Sn4CdS4Te (I4/m)

This crystal was modelled from Pb4HgS4Te (I4/m; itself made from PbS by substitution) by replacing Hg by Cd, then replacing Pb by Sn.

Structure relaxed by r2SCAN in the program VASP. Also run on that structure: the hybrid HSE06 (VASP). Relaxed separately: PBEsol (VASP) and the machine-learned potential SevenNet-l3i5.

Computing times, on virtual CPUs of a shared Intel Xeon server
Method | k-points | One run
r2SCAN (VASP) | 6×6×6 | not given
r2SCAN (GPAW) | 6×6×6 | 13 min on 8 CPUs
PBEsol (VASP) | 6×6×6 | not given
TPSS (VASP) | 6×6×6 | not given
HSE06 (VASP) | 6×6×6 | not given
sX-LDA (VASP) | 3×3×3 | not given
SevenNet-l3i5 | n/a | under 1 s on 1 CPU
One run is the wall time to compute the 10-atom cell from scratch, at fixed geometry with those k-points, plus any analysis of its bands, orbitals and charges, which differs between methods. HSE06 (VASP) takes its exact exchange from every second k-point along each axis.

A machine-learned potential finds that this structure, once disturbed, distorts and gains at least 7 meV per atom. Spin-orbit coupling is left out of the properties listed below, though the crystal holds Te. The formation energy's elemental references include the S8 molecule. The density of states is a broadened average over interpolated bands, and can be 20% or more from the value at the Fermi level itself.

data_Sn4CdS4Te
_symmetry_space_group_name_H-M 'I4/m'
_symmetry_Int_Tables_number 87
_cell_length_a 9.424
_cell_length_b 9.424
_cell_length_c 5.869
_cell_angle_alpha 90
_cell_angle_beta 90
_cell_angle_gamma 90
loop_
_atom_site_label
_atom_site_fract_x
_atom_site_fract_y
_atom_site_fract_z
S1 0.2294 0.3845 0
Te1 0 0 0
Cd1 0 0 0.5
Sn1 0.31 0.1208 0

At 0 K, SevenNet-l3i5 finds it unstable, with imaginary vibration at the zone centre (down to 87i cm⁻¹).

Method | Band gap (eV) | Formation energy (eV/atom) | Volume per atom (Å³) | Density of states at E_F (states/eV per atom)
r2SCAN | 0.30 | −0.402 | 26.06 | n/a
HSE06 | 0.60 | n/a | n/a | n/a
PBEsol | 0.00 | −0.398 | 24.63 | 0.07
SevenNet-l3i5 | n/a | −0.388 | 25.73 | n/a

In r2SCAN the gap is indirect; the valence edge is mainly S p and Sn s; the conduction edge is mainly Sn p and Cd s.